Cubic Sc3La from first principles

Sc3La was built from Mg3La (Fm-3m) by replacing Mg by Sc.

Structure relaxed by PBE in the program VASP. Relaxed separately: the machine-learned potential PET-MAD-S 1.6 and r2SCAN (VASP).

Computing times, on virtual CPUs of a shared server
Method | k-points | Work | Runs | Total CPU time
PBE (VASP) | 8×8×8 | 5 cells of 4 atoms, relaxed, some with phonons and elastic constants | 53 | 87 min
r2SCAN (VASP) | 8×8×8 | 2 cells of 4 atoms, relaxed, with phonons | 15 | 48 min
PET-MAD-S 1.6 | n/a | 5 cells of 4 atoms, relaxed, some with phonons and elastic constants | 59 | 0.4 min
This crystal was computed as one of a series. A total includes any relaxation, mostly from another method's geometry, and further runs for band edges, spin states, other properties or references, whose cells and meshes can differ.

A machine-learned potential finds that this structure, once disturbed, distorts and gains at least 36 meV per atom. The Fermi velocity is from interpolated bands, which at times puts it 10 to 20% too low. The density of states is a broadened average over interpolated bands, and can be 20% or more from the value at the Fermi level itself.

The crystal is cubic (Fm-3m). Its primitive cell in POSCAR format:
Sc3La
1.0
0 3.8065 3.8065
3.8065 0 3.8065
3.8065 3.8065 0
Sc La
3 1
Direct
0.5 0.5 0.5
0.25 0.25 0.25
0.75 0.75 0.75
0 0 0

Property | PBE | PET-MAD-S 1.6 | r2SCAN
Formation energy (eV/atom) | 0.100 | 0.113 | 0.075
Volume per atom (Å³) | 27.58 | 27.43 | 27.75
Bulk modulus (GPa) | 46 | 40 | n/a
Density of states at E_F (states/eV per atom) | 1.65 | n/a | 1.35
Shear modulus (GPa) | 17 | 14 | n/a
Highest phonon at Γ (cm⁻¹) | 180 | 169 | 187
Mean Fermi velocity (10⁵ m/s) | 2.3 | n/a | 2.7

It has no band gap in PBE, and the states at the Fermi level are mainly Sc d. PBE in the program GPAW has no result, as it didn't converge within the allowed steps. WC in the program GPAW has no result, as it didn't converge within the allowed steps.

At 0 K, PBE finds no imaginary vibration at the zone centre, though PET-MAD-S 1.6 finds it unstable, with imaginary vibration in a supercell of 32 atoms (down to 64i cm⁻¹). In PBE it is unstable against its elements.